Trigonal CaAl2 from first principles

CaAl2 was built from CaSn2 (R-3m) by replacing Sn by Al.

How was it computed?
Structure relaxed by r2SCAN in the program VASP. Also run on that structure: the hybrid HSE06 (VASP) and RPA@r2SCAN (VASP). Relaxed separately: PBEsol (GPAW).

Computing times, on virtual CPUs of a shared Intel Xeon server
Method | k-points | One run
r2SCAN (VASP) | 11×11×11 | not given
r2SCAN (GPAW) | 11×11×11 | 4.4 min on 6 CPUs
PBEsol (GPAW) | 11×11×11 | 2.1 min on 2 CPUs
SCAN (VASP) | 11×11×11 | not given
MN15-L (VASP) | 11×11×11 | not given
HSE06 (VASP) | 10×10×10 | not given
RPA@r2SCAN (VASP) | n/a | not given
One run is the wall time to compute the 3-atom cell from scratch, at fixed geometry with those k-points, plus any analysis of its bands, orbitals and charges, which differs between methods. HSE06 (VASP) takes its exact exchange from every second k-point along each axis. The RPA's time for a cell covers about twenty starts of its program, on the primitive cell and several k-meshes, which count as one run.

The cell's proportions changed by 63% as it relaxed. A machine-learned potential finds that this structure, once disturbed, distorts and gains at least 219 meV per atom. The RPA's numerical error is about 5 meV per atom in a crystal with a clear gap and 15 in one without, or at times three times that, so it doesn't resolve smaller differences. The Fermi velocity is from interpolated bands, which at times puts it 10 to 20% too low. HSE06 tends to make a metal's bands too wide and its moments too large, so a GGA is often nearer to measurement. The density of states is a broadened average over interpolated bands, and can be 20% or more from the value at the Fermi level itself.

Where are the atoms?
The crystal is trigonal, R-3m (No. 166, hexagonal axes), with a = 3.594 Å, c = 19.984 Å. Its sites are Ca 3a (0, 0, 0); Al 6c (0, 0, 0.2110).

What does the calculation predict?
Method | Formation energy (eV/atom) | Volume per atom (Å³) | Density of states at E_F (states/eV per atom) | Mean Fermi velocity (10⁵ m/s)
r2SCAN | 0.086 | 24.84 | 0.39 | 7.7
HSE06 | n/a | n/a | 0.28 | 9.9
PBEsol | 0.063 | 23.51 | 0.49 | 6.6
RPA@r2SCAN | 0.043 | n/a | n/a | n/a

It has no band gap in r2SCAN, and the states at the Fermi level are mainly Al p and Ca d. It has none in HSE06 either.

What is known of its stability?
At 0 K, the machine-learned potential PET-MAD-S 1.6 finds almost no stiffness against one strain. In r2SCAN it is unstable against its elements.